Relaxed structures: InAl2B2As5

The B and Al atoms of InAl2B2As5 were arranged in different patterns on the sites that they share. All patterns used one cell of 20 atoms with 8 of these sites, and the atoms and the lattice relaxed.

InAl2B2As5 (P1), Cm order with 37% unlike pairs, relaxed in HSE06 (VASP):
20
Lattice="-1.4674 -3.7688 5.1678 1.467 -3.769 -5.1681 8.6078 1.8851 5.2164" pbc="T T T"
As 0.538 -5.653 -1.404
As 0.538 -1.885 -1.403
B 6.106 -1.884 -0.976
Al 0.045 -3.769 -0.035
As 4.259 -1.884 0.063
As 7.679 -1.884 0.402
B 3.821 -3.769 1.174
B 3.821 0 1.174
As 1.795 -3.769 1.731
As 1.796 0 1.731
In 7.247 -3.769 2.07
In 7.247 0 2.07
As 4.833 -3.768 3.027
As 4.833 0.001 3.027
Al 1.408 -5.653 3.184
Al 1.409 -1.884 3.184
B 4.639 -1.884 4.192
Al -1.422 -3.769 5.133
As 2.792 -1.884 5.231
As 6.211 -1.884 5.57

InAl2B2As5 (P1), Cm order with 37% unlike pairs, relaxed in PBEsol (GPAW):
20
Lattice="-1.4665 -3.7631 5.1585 1.4654 -3.7637 -5.1592 8.6229 1.8835 5.2137" pbc="T T T"
As 0.535 -5.645 -1.416
As 0.535 -1.882 -1.416
B 6.111 -1.881 -0.972
Al 0.039 -3.763 -0.031
As 4.272 -1.881 0.077
As 7.682 -1.882 0.403
B 3.835 -3.763 1.173
B 3.835 0.001 1.174
As 1.809 -3.76 1.721
As 1.809 0.003 1.722
In 7.246 -3.763 2.073
In 7.247 0 2.073
As 4.834 -3.764 3.031
As 4.835 -0.001 3.031
Al 1.42 -5.642 3.186
Al 1.421 -1.879 3.186
B 4.646 -1.881 4.187
Al -1.427 -3.763 5.127
As 2.806 -1.881 5.236
As 6.216 -1.881 5.561

InAl2B2As5 (P1), Cm order with 37% unlike pairs, relaxed in r2SCAN (VASP):
20
Lattice="-1.4725 -3.7862 5.1776 1.472 -3.7868 -5.1782 8.6194 1.8942 5.2215" pbc="T T T"
As 0.539 -5.679 -1.4
As 0.539 -1.892 -1.4
B 6.123 -1.893 -0.975
Al 0.048 -3.785 -0.04
As 4.261 -1.893 0.053
As 7.701 -1.893 0.402
B 3.82 -3.786 1.176
B 3.82 0 1.177
As 1.787 -3.786 1.738
As 1.787 0.001 1.738
In 7.263 -3.787 2.066
In 7.263 0 2.066
As 4.845 -3.787 3.027
As 4.845 -0.001 3.027
Al 1.401 -5.679 3.185
Al 1.402 -1.893 3.185
B 4.65 -1.893 4.203
Al -1.424 -3.785 5.138
As 2.789 -1.893 5.231
As 6.229 -1.893 5.58

InAl2B2As5 (P1), P1 order with 63% unlike pairs, relaxed in PBEsol (GPAW):
20
Lattice="-1.4821 -3.7921 5.1946 1.4771 -3.7846 -5.1905 8.4879 1.8969 5.1851" pbc="T T T"
As 0.463 -5.468 -1.2
As 0.476 -2.11 -1.194
B 5.998 -1.889 -1.105
B 0.213 -3.788 0.02
As 4.154 -1.88 -0.013
As 7.515 -1.887 0.326
B 3.62 -3.825 1.089
B 3.7 0.032 1.099
As 1.58 -3.783 1.626
As 1.713 -0.01 1.733
In 7.227 -3.771 2.05
In 7.267 -0.004 2.053
As 4.741 -3.956 2.864
As 4.802 0.174 2.871
Al 1.262 -5.685 3.156
Al 1.268 -1.897 3.153
Al 4.805 -1.89 4.219
As 2.586 -1.906 5.238
As 6.698 -1.89 5.786
Al 7.001 -1.896 10.334

InAl2B2As5 (P1), P1 order with 63% unlike pairs, relaxed in r2SCAN (VASP):
20
Lattice="-1.4875 -3.8083 5.2097 1.4824 -3.8007 -5.2056 8.5013 1.9051 5.1952" pbc="T T T"
As 3.185 -3.81 -3.456
Al 2.743 -1.905 -2.045
As 0.469 -5.503 -1.198
As 0.486 -2.107 -1.189
B 6.028 -1.896 -1.105
B 0.203 -3.805 0.016
As 4.16 -1.886 -0.031
As 7.553 -1.894 0.333
B 3.619 -3.852 1.099
B 3.699 0.041 1.109
As 1.569 -3.802 1.645
In 7.254 -3.789 2.047
In 7.295 -0.001 2.054
As 4.764 -3.967 2.868
As 4.823 0.17 2.876
Al 1.255 -1.902 3.158
Al 4.793 -1.897 4.215
As 2.579 -1.914 5.236
As 6.684 -1.899 5.779
Al 7.021 -1.903 10.362

InAl2B2As5 (C2), Cm order with 53% unlike pairs, relaxed in HSE06 (VASP):
{"group": "C2", "cell": {"a": 19.152, "b": 5.569, "c": 3.751, "beta": 101.29}, "sites": [["Al", "4c", 0.2012, 0.3988, 0.2012], ["As", "2b", 0, 0.7132, 0.5], ["As", "4c", 0.106, 0.1, 0.106], ["As", "4c", 0.1862, 0.672, 0.6862], ["B", "4c", 0.0967, 0.8979, 0.5967], ["In", "2a", 0, 0.3993, 0]]}

InAl2B2As5 (started in C2), Cm order with 53% unlike pairs, relaxed in PBEsol (GPAW):
20
Lattice="-1.5164 -3.7475 5.3598 1.5164 -3.7471 -5.3595 8.2746 1.8735 5.2333" pbc="T T T"
As 2.719 -3.747 -3.705
Al 2.588 -1.874 -2.155
B 6.243 -1.873 -1.12
As 0.407 -5.622 -1.037
As 0.407 -1.875 -1.037
As 4.286 -1.873 -0.368
B 9.721 -1.874 -0.136
As 7.7 -1.873 0.366
Al 3.586 -3.747 1.021
Al 3.586 0 1.021
As 1.202 -3.748 1.655
In 7.225 -3.746 2.049
In 7.225 0.001 2.049
As 4.858 -3.748 3.115
As 4.858 -0.001 3.115
Al 1.072 -1.874 3.205
B 4.726 -1.874 4.24
As 2.77 -1.874 4.992
B 8.205 -1.874 5.223
As 6.184 -1.873 5.726

InAl2B2As5 (started in C2), Cm order with 53% unlike pairs, relaxed in r2SCAN (VASP):
20
Lattice="-1.5183 -3.7663 5.3669 1.5184 -3.7661 -5.3668 8.2946 1.8828 5.243" pbc="T T T"
As 2.739 -3.766 -3.695
Al 2.59 -1.883 -2.162
B 6.245 -1.883 -1.118
As 0.416 -5.65 -1.047
As 0.416 -1.884 -1.047
As 4.275 -1.883 -0.363
B 9.752 -1.883 -0.126
As 7.718 -1.883 0.369
Al 3.6 -3.766 1.021
Al 3.6 0 1.021
As 1.221 -3.766 1.671
In 7.242 -3.765 2.052
In 7.242 0.001 2.052
As 4.868 -3.767 3.109
As 4.868 -0.001 3.109
Al 1.072 -1.883 3.205
B 4.726 -1.883 4.249
As 2.757 -1.883 5.003
B 8.234 -1.883 5.241
As 6.199 -1.883 5.736

InAl2B2As5 (P1), P1 order with 50% unlike pairs, relaxed in HSE06 (VASP):
20
Lattice="-1.4856 -3.7984 5.2523 1.4758 -3.8036 -5.2589 8.4011 1.9162 5.2243" pbc="T T T"
As 2.912 -3.804 -3.491
As 0.464 -5.527 -1.206
As 0.469 -2.079 -1.178
B 6.019 -1.947 -1.061
As 4.149 -2.071 -0.148
B 0.087 -3.805 -0.043
As 7.442 -1.86 0.401
B 3.666 -3.799 1.063
Al 3.719 -0.005 1.072
As 1.545 -3.806 1.595
In 7.163 -3.794 2.051
As 4.703 -3.81 2.986
As 4.914 0.02 3.148
Al 1.201 -5.7 3.153
Al 1.27 -1.904 3.181
B 4.751 -1.826 4.254
As 2.812 -1.73 5.149
Al 8.301 -5.687 5.152
As 6.379 -1.886 5.672
In 5.767 -3.756 7.32

InAl2B2As5 (P1), P1 order with 50% unlike pairs, relaxed in PBEsol (GPAW):
20
Lattice="-1.4867 -3.7986 5.2478 1.4759 -3.8024 -5.2537 8.3966 1.9166 5.217" pbc="T T T"
As 2.905 -3.803 -3.492
As 0.464 -5.524 -1.21
As 0.466 -2.085 -1.179
B 6.011 -1.945 -1.063
As 4.147 -2.079 -0.144
B 0.087 -3.806 -0.045
As 7.423 -1.851 0.404
B 3.668 -3.801 1.061
Al 3.718 -0.006 1.067
As 1.55 -3.805 1.581
In 7.151 -3.793 2.047
As 4.69 -3.814 2.989
Al 1.203 -5.691 3.148
Al 1.283 -1.91 3.182
As 4.91 0.017 3.153
B 4.76 -1.828 4.252
Al 8.281 -5.687 5.139
As 2.826 -1.726 5.151
As 6.384 -1.883 5.663
In 5.756 -3.742 7.315

InAl2B2As5 (P1), P1 order with 50% unlike pairs, relaxed in r2SCAN (VASP):
20
Lattice="-1.4901 -3.8097 5.2617 1.4802 -3.8175 -5.2702 8.4213 1.9239 5.2337" pbc="T T T"
As 2.922 -3.817 -3.497
As 0.467 -5.55 -1.209
As 0.472 -2.081 -1.18
B 6.039 -1.96 -1.058
As 4.156 -2.073 -0.153
B 0.086 -3.816 -0.047
As 7.471 -1.866 0.401
B 3.672 -3.812 1.062
Al 3.727 -0.005 1.073
As 1.542 -3.818 1.607
In 7.182 -3.805 2.053
As 4.718 -3.827 2.984
As 4.927 0.018 3.148
Al 1.2 -5.721 3.155
Al 1.266 -1.907 3.184
B 4.761 -1.823 4.265
Al 8.327 -5.705 5.161
As 2.809 -1.74 5.153
As 6.392 -1.889 5.684
In 5.782 -3.766 7.331
